Relaxed structures: CuSnO2

The amount of Li in CuSnO2 was varied, by putting it in place of one Cu atom in cells of 32 and 16 atoms. In each cell the atoms and the lattice relaxed.

Li substituting for Cu in CuSnO2 (P4/nmm), 12.5% Li, relaxed in PBEsol (VASP):
{"group": "I4mm", "cell": {"a": 7.591, "c": 17.714}, "sites": [["Cu", "2a", 0, 0, 0.7276], ["Cu", "4b", 0, 0.5, 0.2343], ["Cu", "8c", 0.2448, 0.2448, 0.2736], ["Li", "2a", 0, 0, 0.2262], ["O", "8d", 0, 0.2482, 0.7527], ["O", "8d", 0, 0.2491, 0.4999], ["O", "8d", 0, 0.2505, 0.9973], ["O", "8d", 0, 0.2569, 0.248], ["Sn", "2a", 0, 0, 0.0627], ["Sn", "2a", 0, 0, 0.5658], ["Sn", "4b", 0, 0.5, 0.0652], ["Sn", "8c", 0.2485, 0.2485, 0.4331]]}

Li substituting for Cu in CuSnO2 (P4/nmm), 25% Li, relaxed in PBEsol (VASP):
{"group": "I4mm", "cell": {"a": 5.365, "c": 18.111}, "sites": [["Cu", "2a", 0, 0, 0.7442], ["Cu", "4b", 0, 0.5, 0.272], ["Li", "2a", 0, 0, 0.2271], ["O", "8c", 0.2415, 0.2415, 0.7522], ["O", "8c", 0.2495, 0.2495, 0.9968], ["Sn", "2a", 0, 0, 0.0608], ["Sn", "2a", 0, 0, 0.5625], ["Sn", "4b", 0, 0.5, 0.4326]]}
